Relaxed structures: Fe4PtPd2Ni3

Films of Fe4PtPd2Ni3 with (110) faces were cut to different thicknesses. Each has the bulk's composition, and bare surfaces. The in-plane lattice was held at the bulk's, and all atoms relaxed.

The (110) surface of Fe4PtPd2Ni3 (P4mm), 3.7 Å film, spin-polarized, relaxed in r2SCAN:
20
Lattice="18.0026 0 0 0 3.7447 0 0 0 14.8411" pbc="T T F"
Fe 3.67 1.872 6.224
Pd 8.794 0 6.489
Pd 16.297 0 6.479
Pt 0.449 1.872 6.464
Ni 2.247 0 6.642
Ni 5.054 0 6.621
Ni 12.576 0 6.648
Fe 6.765 1.872 6.567
Fe 10.848 1.872 6.582
Fe 14.312 1.872 6.58
Ni 2.247 1.872 8.199
Ni 5.054 1.872 8.22
Ni 12.576 1.872 8.193
Fe 6.765 0 8.274
Fe 10.848 0 8.259
Fe 14.312 0 8.261
Pt 0.449 0 8.377
Pd 8.794 1.872 8.353
Pd 16.297 1.872 8.363
Fe 3.67 0 8.617

The (110) surface of Fe4PtPd2Ni3 (P4mm), 3.7 Å film, spin-polarized, relaxed in PBEsol:
20
Lattice="18.026 0 0 0 3.6797 0 0 0 14.8411" pbc="T T F"
Fe 3.627 1.84 6.338
Pd 8.866 0 6.48
Pd 16.282 0 6.474
Pt 0.348 1.84 6.466
Ni 2.164 0 6.618
Ni 5.113 0 6.635
Ni 12.616 0 6.65
Fe 6.893 1.84 6.635
Fe 10.852 1.84 6.631
Fe 14.356 1.84 6.611
Fe 6.893 0 8.206
Fe 10.852 0 8.21
Fe 14.356 0 8.23
Ni 2.164 1.84 8.224
Ni 5.113 1.84 8.206
Ni 12.616 1.84 8.192
Pt 0.348 0 8.375
Pd 8.866 1.84 8.362
Pd 16.282 1.84 8.367
Fe 3.627 0 8.503

The (110) surface of Fe4PtPd2Ni3 (P4mm), 5.5 Å film, spin-polarized, relaxed in r2SCAN:
30
Lattice="18.0026 0 0 0 3.7447 0 0 0 16.6822" pbc="T T F"
Fe 3.676 1.872 6.349
Pd 8.923 0 6.388
Pd 16.109 0 6.377
Pt 0.315 1.872 6.446
Fe 10.985 1.872 6.545
Fe 14.145 1.872 6.504
Ni 5.303 0 6.637
Fe 6.892 1.872 6.579
Ni 2.095 0 6.658
Ni 12.553 0 6.699
Pt 0.183 0 8.341
Fe 3.701 0 8.341
Fe 7.059 0 8.341
Fe 10.774 0 8.341
Fe 14.328 0 8.341
Ni 2.141 1.872 8.341
Ni 5.242 1.872 8.341
Pd 8.935 1.872 8.341
Ni 12.566 1.872 8.341
Pd 16.113 1.872 8.341
Ni 2.095 0 10.024
Ni 5.303 0 10.046
Ni 12.553 0 9.983
Fe 6.892 1.872 10.103
Fe 10.985 1.872 10.137
Pt 0.315 1.872 10.236
Fe 14.145 1.872 10.178
Pd 8.923 0 10.294
Pd 16.109 0 10.305
Fe 3.676 1.872 10.333

The (110) surface of Fe4PtPd2Ni3 (P4mm), 5.5 Å film, spin-polarized, relaxed in PBEsol:
30
Lattice="18.026 0 0 0 3.6797 0 0 0 16.6822" pbc="T T F"
Pd 8.967 0 6.4
Pd 16.101 0 6.383
Pt 0.229 1.84 6.45
Fe 3.662 1.84 6.569
Fe 6.997 1.84 6.611
Fe 10.947 1.84 6.603
Fe 14.201 1.84 6.581
Ni 2.038 0 6.684
Ni 5.403 0 6.668
Ni 12.562 0 6.707
Pt 0.116 0 8.341
Fe 3.726 0 8.341
Fe 7.12 0 8.341
Fe 10.815 0 8.341
Fe 14.304 0 8.341
Ni 2.035 1.84 8.341
Ni 5.367 1.84 8.341
Pd 8.974 1.84 8.341
Ni 12.574 1.84 8.341
Pd 16.106 1.84 8.341
Ni 2.038 0 9.998
Ni 5.403 0 10.014
Ni 12.562 0 9.975
Fe 3.662 1.84 10.113
Fe 6.997 1.84 10.071
Fe 10.947 1.84 10.08
Fe 14.201 1.84 10.101
Pt 0.229 1.84 10.232
Pd 8.967 0 10.282
Pd 16.101 0 10.299

The (110) surface of Fe4PtPd2Ni3 (P4mm), 7.4 Å film, spin-polarized, relaxed in r2SCAN:
40
Lattice="18.0026 0 0 0 3.7447 0 0 0 18.5233" pbc="T T F"
Pd 8.965 0 6.341
Pd 16.041 0 6.31
Pt 0.271 1.872 6.383
Fe 6.887 1.872 6.499
Fe 14.107 1.872 6.508
Fe 3.723 1.872 6.572
Fe 11.018 1.872 6.559
Ni 2.075 0 6.703
Ni 5.314 0 6.688
Ni 12.578 0 6.703
Pd 8.945 1.872 8.243
Pd 16.081 1.872 8.239
Pt 0.137 0 8.287
Fe 7.111 0 8.3
Fe 10.811 0 8.339
Ni 1.992 1.872 8.317
Fe 3.696 0 8.436
Fe 14.289 0 8.359
Ni 5.426 1.872 8.378
Ni 12.558 1.872 8.395
Ni 5.426 0 10.146
Ni 12.558 0 10.129
Fe 3.696 1.872 10.087
Ni 1.992 0 10.206
Pt 0.137 1.872 10.237
Fe 7.111 1.872 10.223
Fe 10.811 1.872 10.184
Fe 14.289 1.872 10.164
Pd 8.945 0 10.28
Pd 16.081 0 10.284
Ni 2.075 1.872 11.82
Ni 5.314 1.872 11.835
Ni 12.578 1.872 11.821
Fe 3.723 0 11.951
Fe 6.887 0 12.024
Fe 11.018 0 11.965
Fe 14.107 0 12.015
Pt 0.271 0 12.14
Pd 8.965 1.872 12.182
Pd 16.041 1.872 12.213

The (110) surface of Fe4PtPd2Ni3 (P4mm), 7.4 Å film, spin-polarized, relaxed in PBEsol:
40
Lattice="18.026 0 0 0 3.6797 0 0 0 18.5233" pbc="T T F"
Pd 16.074 0 6.337
Pd 8.988 0 6.372
Pt 0.244 1.84 6.397
Fe 6.97 1.84 6.609
Fe 10.988 1.84 6.624
Fe 14.155 1.84 6.589
Ni 2.058 0 6.719
Ni 5.365 0 6.73
Ni 12.568 0 6.742
Fe 3.691 1.84 6.676
Pt 0.112 0 8.294
Fe 7.128 0 8.331
Pd 8.977 1.84 8.269
Pd 16.099 1.84 8.256
Fe 3.7 0 8.424
Fe 10.834 0 8.356
Fe 14.299 0 8.361
Ni 1.985 1.84 8.368
Ni 5.426 1.84 8.404
Ni 12.571 1.84 8.421
Ni 5.426 0 10.12
Ni 12.571 0 10.103
Fe 3.7 1.84 10.099
Ni 1.985 0 10.155
Pt 0.112 1.84 10.229
Fe 7.128 1.84 10.192
Fe 10.834 1.84 10.168
Fe 14.299 1.84 10.163
Pd 8.977 0 10.254
Pd 16.099 0 10.267
Fe 3.691 0 11.847
Ni 2.058 1.84 11.805
Ni 5.365 1.84 11.793
Ni 12.568 1.84 11.782
Fe 6.97 0 11.915
Fe 10.988 0 11.899
Fe 14.155 0 11.935
Pt 0.244 0 12.126
Pd 8.988 1.84 12.152
Pd 16.074 1.84 12.186
